Relaxed structures: HgMg3S3Te

In HgMg3S3Te, every Mg atom was replaced by Be, Cu or Cd. Each began in the structure of HgMg3S3Te, and the atoms and the lattice relaxed within its symmetry.

HgMg3S3Te (P3m1), relaxed in PBEsol (VASP):
{"group": "P3m1", "cell": {"a": 4.187, "c": 13.533}, "sites": [["Hg", "1b", "1/3", "2/3", 0.5101], ["Mg", "1b", "1/3", "2/3", 0.9729], ["Mg", "1c", "2/3", "1/3", 0.2676], ["Mg", "1c", "2/3", "1/3", 0.7455], ["S", "1b", "1/3", "2/3", 0.6993], ["S", "1c", "2/3", "1/3", 0.4492], ["S", "1c", "2/3", "1/3", 0.9261], ["Te", "1b", "1/3", "2/3", 0.1794]]}

HgBe3S3Te (P3m1), relaxed in PBEsol (VASP):
{"group": "P3m1", "cell": {"a": 3.715, "c": 12.504}, "sites": [["Be", "1b", "1/3", "2/3", 0.9808], ["Be", "1c", "2/3", "1/3", 0.2509], ["Be", "1c", "2/3", "1/3", 0.7645], ["Hg", "1b", "1/3", "2/3", 0.5176], ["S", "1b", "1/3", "2/3", 0.715], ["S", "1c", "2/3", "1/3", 0.4146], ["S", "1c", "2/3", "1/3", 0.932], ["Te", "1b", "1/3", "2/3", 0.1746]]}

HgCd3S3Te (P3m1), relaxed in PBEsol (VASP):
{"group": "P3m1", "cell": {"a": 4.249, "c": 13.916}, "sites": [["Cd", "1b", "1/3", "2/3", 0.9799], ["Cd", "1c", "2/3", "1/3", 0.27], ["Cd", "1c", "2/3", "1/3", 0.7437], ["Hg", "1b", "1/3", "2/3", 0.5065], ["S", "1b", "1/3", "2/3", 0.6908], ["S", "1c", "2/3", "1/3", 0.4507], ["S", "1c", "2/3", "1/3", 0.9263], ["Te", "1b", "1/3", "2/3", 0.1821]]}

HgCd3S3Te (P3m1), held on the lattice of HgMg3S3Te, relaxed in PBEsol (VASP):
{"group": "P3m1", "cell": {"a": 4.187, "c": 13.534}, "sites": [["Cd", "1b", "1/3", "2/3", 0.978], ["Cd", "1c", "2/3", "1/3", 0.2702], ["Cd", "1c", "2/3", "1/3", 0.7425], ["Hg", "1b", "1/3", "2/3", 0.5057], ["S", "1b", "1/3", "2/3", 0.6924], ["S", "1c", "2/3", "1/3", 0.4527], ["S", "1c", "2/3", "1/3", 0.9271], ["Te", "1b", "1/3", "2/3", 0.1815]]}
